Nb3FeCo8 (P63mc)

The starting structure is that of NbCo3 (P63mc), with the Co on one of its sites replaced by Fe.

Method
VASP relaxed the atoms and the lattice in PBE, with PBE PAW potentials (Fe_pv, Co, Nb_pv), a 520 eV cutoff, Gaussian smearing of 0.1 eV and 7×7×2 k-points along the computed cell's own vectors. The spins are collinear and spin–orbit coupling is left out, so no moment has an orbital part. An atom's moment is the part within a sphere round it, so the atoms' moments needn't add up to the cell's. In a test, such moments on V to Ni lay typically 0.2 to 0.4 μB from measured ordered moments.

Computing times, on virtual CPUs of a shared server
Method | k-points | Work | Runs | Total CPU time
PBE (VASP) | 7×7×2 | 1 cell of 24 atoms, relaxed | 2 | 2.4 h
A total includes any relaxation, mostly from another method's geometry, and further runs for band edges, spin states, other properties or references, whose cells and meshes can differ.

The PBE formation energy is against the pure elements, each relaxed by the same method, and has no fitted corrections. In a test on known compounds, such values lay typically 0.05 eV per atom from measured enthalpies, and over 0.18 in one case of ten. It doesn't show whether the crystal is stable against other compounds.

Structure
The crystal is hexagonal (P63mc). Its 24-atom cell in fractional coordinates:
a, b, c = 4.733, 4.733, 15.369 Å; α, β, γ = 90°, 90°, 120°
Fe 0.3333 0.6667 0.3718
Fe 0.6667 0.3333 0.8718
Co 0 0.5 0.4981
Co 0.1643 0.3286 0.2499
Co 0.3333 0.6667 0.8502
Co 0.1643 0.8357 0.2499
Co 0.8357 0.6714 0.7499
Co 0.8357 0.1643 0.7499
Co 0.5 0.5 0.4981
Co 0.6714 0.8357 0.2499
Co 0 0.5 0.9981
Co 0.6667 0.3333 0.3502
Co 0.6667 0.3333 0.6238
Co 0.3286 0.1643 0.7499
Co 0.5 0 0.4981
Co 0.3333 0.6667 0.1238
Co 0.5 0.5 0.9981
Co 0.5 0 0.9981
Nb 0.6667 0.3333 0.1705
Nb 0 0 0.9
Nb 0 0 0.0896
Nb 0 0 0.4
Nb 0.3333 0.6667 0.6705
Nb 0 0 0.5896

Spin moments in μB, in the same order of atoms:
PBE: 1.98 1.98 0.78 0.63 1.43 0.63 0.63 0.63 0.78 0.63 0.78 1.43 0.88 0.63 0.78 0.88 0.78 0.78 −0.38 −0.34 −0.32 −0.34 −0.38 −0.32

Results
Net spin moment of the 24-atom cell: PBE gives 14.51 μB
Formation energy: PBE gives −0.105 eV/atom
Volume: PBE gives 12.43 Å³ per atom

In PBE the state given has antiparallel spins that don't cancel, and no gap or one of under 0.1 eV. Its spins started with sizes of 3 μB on Fe and 2.5 μB on Co. The crystal was relaxed from a start with parallel spins. No other order was tried, so the true one is left open. The relaxation kept the symmetry of the atoms and their starting spins. Any distortions of under 0.02 Å were then averaged out.